Relaxed structures: MgO

Biaxial strain was applied to MgO in the (001) plane. Positive strain is tensile. The atoms and the rest of the lattice relaxed, so that the only stress is the imposed one.

MgO (Fm-3m), +0.8% biaxial strain in the (001) plane, relaxed in PBEsol (VASP):
{"group": "I4/mmm", "cell": {"a": 3.001, "c": 4.19}, "sites": [["Mg", "2a", 0, 0, 0], ["O", "2b", 0, 0, 0.5]]}

MgO (Fm-3m), +1.6% biaxial strain in the (001) plane, relaxed in PBEsol (VASP):
{"group": "I4/mmm", "cell": {"a": 3.024, "c": 4.17}, "sites": [["Mg", "2a", 0, 0, 0], ["O", "2b", 0, 0, 0.5]]}
